Relaxed structures: TiN

In TiN, one N atom in 16 was replaced by C, O or Se. All runs used one cell of 32 atoms, in which the atoms and the lattice relaxed.

Se substituting for N in TiN (Fm-3m), 1 in 16, relaxed in PBEsol (Quantum ESPRESSO):
{"group": "Im-3m", "cell": {"a": 8.552}, "sites": [["N", "6b", 0, 0, 0.5], ["N", "24h", 0, 0.2507, 0.2507], ["Se", "2a", 0, 0, 0], ["Ti", "8c", 0.25, 0.25, 0.25], ["Ti", "12d", 0, 0.25, 0.5], ["Ti", "12e", 0, 0, 0.276]]}
